Crystal record: HfV2TiO8 (Cmm2)

HfV2TiO8 was modelled from HfZr2TiO8 (Cmm2; itself made from TiO2 by substitution) by replacing Zr by V.

PBE: plane-wave DFT (GPAW), gave the structure
PBEsol+U: plane-wave DFT (VASP; U = 4.2 eV on Ti d, U = 3.25 eV on V d), at the PBE geometry
PET-OMat-S: machine-learned potential, relaxed for itself

Computing times, on virtual CPUs of a shared server
Method | k-points | One run
PBE (GPAW) | 6×6×5 | 4 min on 8 CPUs
PBEsol+U (VASP) | 6×6×5 | not given
PET-OMat-S | n/a | under 1 s on 1 CPU
One run is the wall time to compute the 12-atom cell from scratch, at fixed geometry with those k-points, plus any analysis of its bands, orbitals and charges, which differs between methods.

The density of states is a broadened average over interpolated bands, and can be 20% or more from the value at the Fermi level itself. The spins were started parallel, and another order may lie lower.

Property | Method and value
Band gap (eV) | PBE gives 0.00, PBEsol+U gives 0.32
Formation energy (eV/atom) | PBE gives −2.709
Spin moment per atom (μB) | PBE gives 0.17, PBEsol+U gives 0.17
Volume per atom (Å³) | PBE gives 11.02, PET-OMat-S gives 10.99
Density of states within 0.4 eV of E_F (states/eV per atom) | PBE gives 0.36

It has no band gap in PBE, and the states at the Fermi level are mainly V d.

At 0 K, PET-OMat-S finds it unstable, with imaginary vibration at the zone centre (down to 96i cm⁻¹).

data_HfV2TiO8
_symmetry_space_group_name_H-M 'Cmm2'
_symmetry_Int_Tables_number 35
_cell_length_a 6.545
_cell_length_b 6.668
_cell_length_c 6.062
_cell_angle_alpha 90
_cell_angle_beta 90
_cell_angle_gamma 90
loop_
_atom_site_label
_atom_site_fract_x
_atom_site_fract_y
_atom_site_fract_z
O1 0 0.2999 0.2335
O2 0.2036 0 0.0111
O3 0 0.3125 0.7504
O4 0.2026 0 0.4812
Ti1 0 0.5 0.5221
V1 0 0.5 0.033
V2 0 0 0.2446
Hf1 0 0 0.748